Relaxed structures: TiPtGe

In TiPtGe, every Pt atom was replaced by Ni or Pd. Each began in the structure of TiPtGe, and the atoms and the lattice relaxed within its symmetry.

TiPtGe (F-43m), relaxed in PBEsol (VASP):
{"group": "F-43m", "cell": {"a": 5.918}, "sites": [["Ge", "4b", 0, 0, 0.5], ["Pt", "4c", 0.25, 0.25, 0.25], ["Ti", "4a", 0, 0, 0]]}

TiNiGe (F-43m), relaxed in rSCAN (GPAW):
{"group": "F-43m", "cell": {"a": 5.611}, "sites": [["Ge", "4b", 0, 0, 0.5], ["Ni", "4c", 0.25, 0.25, 0.25], ["Ti", "4a", 0, 0, 0]]}

TiPdGe (F-43m), relaxed in rSCAN (GPAW):
{"group": "F-43m", "cell": {"a": 5.912}, "sites": [["Ge", "4b", 0, 0, 0.5], ["Pd", "4c", 0.25, 0.25, 0.25], ["Ti", "4a", 0, 0, 0]]}

TiNiGe (F-43m), held on the lattice of TiPtGe, spin-polarized, relaxed in PBEsol (VASP):
{"group": "F-43m", "cell": {"a": 5.918}, "sites": [["Ge", "4b", 0, 0, 0.5], ["Ni", "4c", 0.25, 0.25, 0.25], ["Ti", "4a", 0, 0, 0]]}

TiNiGe (F-43m), held on the lattice of TiPtGe, spin-polarized, relaxed in LDA (GPAW):
{"group": "F-43m", "cell": {"a": 5.872}, "sites": [["Ge", "4b", 0, 0, 0.5], ["Ni", "4c", 0.25, 0.25, 0.25], ["Ti", "4a", 0, 0, 0]]}

TiNiGe (F-43m), held on the lattice of TiPtGe, spin-polarized, relaxed in rSCAN (GPAW):
{"group": "F-43m", "cell": {"a": 5.943}, "sites": [["Ge", "4b", 0, 0, 0.5], ["Ni", "4c", 0.25, 0.25, 0.25], ["Ti", "4a", 0, 0, 0]]}
